Relaxed structures: Au

Films of Au with (001) faces were cut to different thicknesses. Each has the bulk's composition, and bare surfaces. The in-plane lattice was held at the bulk's, and all atoms relaxed.

The (001) surface of Au (Fm-3m), 4.2 Å film, relaxed in PBE (Quantum ESPRESSO):
2
Lattice="2.9371 0 0 0 2.9371 0 0 0 15.0768" pbc="T T F"
Au 1.469 1.469 6.524
Au 0 0 8.553

The (001) surface of Au (Fm-3m), 6.2 Å film, relaxed in PBE (Quantum ESPRESSO):
3
Lattice="2.9371 0 0 0 2.9371 0 0 0 17.1537" pbc="T T F"
Au 1.469 1.469 6.529
Au 0 0 8.577
Au 1.469 1.469 10.624

The (001) surface of Au (Fm-3m), 8.3 Å film, relaxed in PBE (Quantum ESPRESSO):
4
Lattice="2.9371 0 0 0 2.9371 0 0 0 19.2305" pbc="T T F"
Au 1.469 1.469 6.529
Au 0 0 8.578
Au 1.469 1.469 10.653
Au 0 0 12.701

The (001) surface of Au (Fm-3m), 10.4 Å film, relaxed in PBE (Quantum ESPRESSO):
5
Lattice="2.9371 0 0 0 2.9371 0 0 0 21.3073" pbc="T T F"
Au 1.469 1.469 6.528
Au 0 0 8.574
Au 1.469 1.469 10.654
Au 0 0 12.733
Au 1.469 1.469 14.78
